Relaxed structures: Be3Zn3SeTe5

In Be3Zn3SeTe5, one Be atom in 9 (site 1 of 3) was replaced by B, Mg or Au. All runs used one cell of 36 atoms, in which the atoms and the lattice relaxed.

B substituting for Be (site 1 of 3) in Be3Zn3SeTe5 (P3m1), 1 in 9, spin-polarized, relaxed in r2SCAN (VASP):
{"group": "P31m", "cell": {"a": 7.103, "c": 20.203}, "sites": [["B", "1a", 0, 0, 0.8229], ["Be", "1a", 0, 0, 0.5021], ["Be", "2b", "1/3", "2/3", 0.5033], ["Be", "2b", "1/3", "2/3", 0.8197], ["Be", "3c", 0, 0.334, 0.3414], ["Se", "1a", 0, 0, 0.7166], ["Se", "2b", "1/3", "2/3", 0.7103], ["Te", "1a", 0, 0, 0.041], ["Te", "1a", 0, 0, 0.3802], ["Te", "2b", "1/3", "2/3", 0.0387], ["Te", "2b", "1/3", "2/3", 0.3812], ["Te", "3c", 0, 0.3272, 0.8587], ["Te", "3c", 0, 0.3315, 0.5422], ["Te", "3c", 0, 0.3345, 0.2201], ["Zn", "1a", 0, 0, 0.1705], ["Zn", "2b", "1/3", "2/3", 0.1684], ["Zn", "3c", 0, 0.3309, 0.9888], ["Zn", "3c", 0, 0.333, 0.6734]]}

B substituting for Be (site 1 of 3) in Be3Zn3SeTe5 (P3m1), 1 in 9, spin-polarized, relaxed in PBEsol (Quantum ESPRESSO):
{"group": "P31m", "cell": {"a": 7.039, "c": 20.037}, "sites": [["B", "1a", 0, 0, 0.8221], ["Be", "1a", 0, 0, 0.5022], ["Be", "2b", "1/3", "2/3", 0.5037], ["Be", "2b", "1/3", "2/3", 0.8198], ["Be", "3c", 0, 0.3343, 0.3423], ["Se", "1a", 0, 0, 0.7169], ["Se", "2b", "1/3", "2/3", 0.7103], ["Te", "1a", 0, 0, 0.0419], ["Te", "1a", 0, 0, 0.3804], ["Te", "2b", "1/3", "2/3", 0.038], ["Te", "2b", "1/3", "2/3", 0.3816], ["Te", "3c", 0, 0.323, 0.8575], ["Te", "3c", 0, 0.3313, 0.542], ["Te", "3c", 0, 0.3355, 0.221], ["Zn", "1a", 0, 0, 0.1716], ["Zn", "2b", "1/3", "2/3", 0.168], ["Zn", "3c", 0, 0.3291, 0.9878], ["Zn", "3c", 0, 0.3339, 0.6734]]}

Mg substituting for Be (site 1 of 3) in Be3Zn3SeTe5 (P3m1), 1 in 9, relaxed in r2SCAN (VASP):
{"group": "P31m", "cell": {"a": 7.163, "c": 20.423}, "sites": [["Be", "1a", 0, 0, 0.5016], ["Be", "2b", "1/3", "2/3", 0.4998], ["Be", "2b", "1/3", "2/3", 0.8209], ["Be", "3c", 0, 0.332, 0.3409], ["Mg", "1a", 0, 0, 0.8234], ["Se", "1a", 0, 0, 0.6995], ["Se", "2b", "1/3", "2/3", 0.7103], ["Te", "1a", 0, 0, 0.0388], ["Te", "1a", 0, 0, 0.3805], ["Te", "2b", "1/3", "2/3", 0.0449], ["Te", "2b", "1/3", "2/3", 0.379], ["Te", "3c", 0, 0.3305, 0.2208], ["Te", "3c", 0, 0.3359, 0.5387], ["Te", "3c", 0, 0.3658, 0.8649], ["Zn", "1a", 0, 0, 0.1681], ["Zn", "2b", "1/3", "2/3", 0.1731], ["Zn", "3c", 0, 0.3383, 0.6685], ["Zn", "3c", 0, 0.3399, 0.9935]]}

Mg substituting for Be (site 1 of 3) in Be3Zn3SeTe5 (P3m1), 1 in 9, relaxed in PBEsol (Quantum ESPRESSO):
{"group": "P31m", "cell": {"a": 7.102, "c": 20.261}, "sites": [["Be", "1a", 0, 0, 0.5019], ["Be", "2b", "1/3", "2/3", 0.4997], ["Be", "2b", "1/3", "2/3", 0.8204], ["Be", "3c", 0, 0.3318, 0.3417], ["Mg", "1a", 0, 0, 0.824], ["Se", "1a", 0, 0, 0.699], ["Se", "2b", "1/3", "2/3", 0.7099], ["Te", "1a", 0, 0, 0.0384], ["Te", "1a", 0, 0, 0.3808], ["Te", "2b", "1/3", "2/3", 0.0453], ["Te", "2b", "1/3", "2/3", 0.379], ["Te", "3c", 0, 0.3298, 0.2216], ["Te", "3c", 0, 0.3359, 0.5382], ["Te", "3c", 0, 0.3689, 0.8646], ["Zn", "1a", 0, 0, 0.1677], ["Zn", "2b", "1/3", "2/3", 0.1736], ["Zn", "3c", 0, 0.3379, 0.6683], ["Zn", "3c", 0, 0.3406, 0.9931]]}

Au substituting for Be (site 1 of 3) in Be3Zn3SeTe5 (P3m1), 1 in 9, relaxed in r2SCAN (VASP):
{"group": "P31m", "cell": {"a": 7.119, "c": 20.507}, "sites": [["Au", "1a", 0, 0, 0.8297], ["Be", "1a", 0, 0, 0.5017], ["Be", "2b", "1/3", "2/3", 0.4998], ["Be", "2b", "1/3", "2/3", 0.8183], ["Be", "3c", 0, 0.3317, 0.3412], ["Se", "1a", 0, 0, 0.7009], ["Se", "2b", "1/3", "2/3", 0.7097], ["Te", "1a", 0, 0, 0.0382], ["Te", "1a", 0, 0, 0.3807], ["Te", "2b", "1/3", "2/3", 0.0458], ["Te", "2b", "1/3", "2/3", 0.379], ["Te", "3c", 0, 0.3294, 0.2211], ["Te", "3c", 0, 0.336, 0.5386], ["Te", "3c", 0, 0.3631, 0.8654], ["Zn", "1a", 0, 0, 0.1664], ["Zn", "2b", "1/3", "2/3", 0.1733], ["Zn", "3c", 0, 0.3317, 0.6685], ["Zn", "3c", 0, 0.3415, 0.9921]]}

Au substituting for Be (site 1 of 3) in Be3Zn3SeTe5 (P3m1), 1 in 9, relaxed in PBEsol (Quantum ESPRESSO):
{"group": "P31m", "cell": {"a": 7.053, "c": 20.359}, "sites": [["Au", "1a", 0, 0, 0.8259], ["Be", "1a", 0, 0, 0.5023], ["Be", "2b", "1/3", "2/3", 0.4998], ["Be", "2b", "1/3", "2/3", 0.819], ["Be", "3c", 0, 0.3314, 0.342], ["Se", "1a", 0, 0, 0.6996], ["Se", "2b", "1/3", "2/3", 0.7099], ["Te", "1a", 0, 0, 0.0379], ["Te", "1a", 0, 0, 0.3815], ["Te", "2b", "1/3", "2/3", 0.0463], ["Te", "2b", "1/3", "2/3", 0.3793], ["Te", "3c", 0, 0.3285, 0.2223], ["Te", "3c", 0, 0.3364, 0.5384], ["Te", "3c", 0, 0.3636, 0.8648], ["Zn", "1a", 0, 0, 0.1658], ["Zn", "2b", "1/3", "2/3", 0.1735], ["Zn", "3c", 0, 0.3343, 0.6684], ["Zn", "3c", 0, 0.3424, 0.9913]]}
